Monoclinic GePbSi2C3Sn from first principles

GePbSi2C3Sn was built from GeSi3C3Sn (Cm; itself made from SiC by substitution) by replacing 33.3% of the Si by Pb in an ordered pattern.

How was it computed?
PBEsol: plane-wave DFT (GPAW), gave the structure
PET-OMAD-S: machine-learned potential, relaxed for itself

Computing times, on virtual CPUs of a shared server
Method | k-points | One run
PBEsol (GPAW) | 8×8×8 | 3.4 min on 4 CPUs
PET-OMAD-S | n/a | under 1 s on 1 CPU
One run is the wall time to compute the 8-atom cell from scratch, at fixed geometry with those k-points, plus any analysis of its bands, orbitals and charges, which differs between methods.

The density of states is a broadened average over interpolated bands, and can be 20% or more from the value at the Fermi level itself. The formation energy's elemental references include diamond-cubic C.

Where are the atoms?
The crystal is monoclinic, Cm (No. 8), with a = 6.867 Å, b = 7.222 Å, c = 6.101 Å, β = 123.7°. Its sites are C 2a (0.541, 0, 0.060), 4b (0.477, 0.242, 0.457); Pb 2a (0.136, 0, 0.724); Si 4b (0.136, 0.284, 0.269); Ge 2a (0.013, 0, 0.046); Sn 2a (0.583, 0, 0.720).

What is known of its stability?
At 0 K, PET-OMAD-S finds no imaginary vibration in a supercell of 64 atoms. In PBEsol it is unstable against its elements.

What does the calculation predict?
Property | Method and value
Formation energy (eV/atom) | PBEsol gives 0.622, PET-OMAD-S gives 0.619
Volume per atom (Å³) | PBEsol gives 15.74, PET-OMAD-S gives 15.77
Bulk modulus (GPa) | PET-OMAD-S gives 122
Density of states within 0.4 eV of E_F (states/eV per atom) | PBEsol gives 0.11

It has no band gap in PBEsol.